Relaxed structures: Pt3Cu4

Hydrostatic pressure was applied to Pt3Cu4. The atoms and the lattice relaxed at each pressure.

Pt3Cu4 (R3m), at 1.5 GPa, relaxed in r2SCAN (VASP):
{"group": "R3m", "cell": {"a": 2.692, "c": 44.581}, "sites": [["Cu", "3a", 0, 0, 0.2888], ["Cu", "3a", 0, 0, 0.7097], ["Cu", "3a", 0, 0, 0.8593], ["Cu", "3a", 0, 0, 0.9992], ["Pt", "3a", 0, 0, 0.1452], ["Pt", "3a", 0, 0, 0.4239], ["Pt", "3a", 0, 0, 0.574]]}

Pt3Cu4 (R3m), at 1.5 GPa, relaxed in PBEsol (VASP):
{"group": "R3m", "cell": {"a": 2.676, "c": 44.335}, "sites": [["Cu", "3a", 0, 0, 0.0007], ["Cu", "3a", 0, 0, 0.1409], ["Cu", "3a", 0, 0, 0.2901], ["Cu", "3a", 0, 0, 0.7114], ["Pt", "3a", 0, 0, 0.4261], ["Pt", "3a", 0, 0, 0.5758], ["Pt", "3a", 0, 0, 0.8551]]}

Pt3Cu4 (R3m), at 3 GPa, relaxed in r2SCAN (VASP):
{"group": "R3m", "cell": {"a": 2.686, "c": 44.458}, "sites": [["Cu", "3a", 0, 0, 0.0008], ["Cu", "3a", 0, 0, 0.1407], ["Cu", "3a", 0, 0, 0.2904], ["Cu", "3a", 0, 0, 0.7112], ["Pt", "3a", 0, 0, 0.4259], ["Pt", "3a", 0, 0, 0.5762], ["Pt", "3a", 0, 0, 0.8548]]}

Pt3Cu4 (R3m), at 3 GPa, relaxed in PBEsol (VASP):
{"group": "R3m", "cell": {"a": 2.671, "c": 44.217}, "sites": [["Cu", "3a", 0, 0, 0.2887], ["Cu", "3a", 0, 0, 0.7098], ["Cu", "3a", 0, 0, 0.8592], ["Cu", "3a", 0, 0, 0.9993], ["Pt", "3a", 0, 0, 0.1449], ["Pt", "3a", 0, 0, 0.4242], ["Pt", "3a", 0, 0, 0.5739]]}

Pt3Cu4 (R3m), at 6 GPa, relaxed in r2SCAN (VASP):
{"group": "R3m", "cell": {"a": 2.676, "c": 44.226}, "sites": [["Cu", "3a", 0, 0, 0.2889], ["Cu", "3a", 0, 0, 0.7095], ["Cu", "3a", 0, 0, 0.8594], ["Cu", "3a", 0, 0, 0.9992], ["Pt", "3a", 0, 0, 0.1452], ["Pt", "3a", 0, 0, 0.4238], ["Pt", "3a", 0, 0, 0.5741]]}

Pt3Cu4 (R3m), at 6 GPa, relaxed in PBEsol (VASP):
{"group": "R3m", "cell": {"a": 2.661, "c": 43.993}, "sites": [["Cu", "3a", 0, 0, 0.0007], ["Cu", "3a", 0, 0, 0.1408], ["Cu", "3a", 0, 0, 0.2903], ["Cu", "3a", 0, 0, 0.7112], ["Pt", "3a", 0, 0, 0.426], ["Pt", "3a", 0, 0, 0.5759], ["Pt", "3a", 0, 0, 0.8551]]}
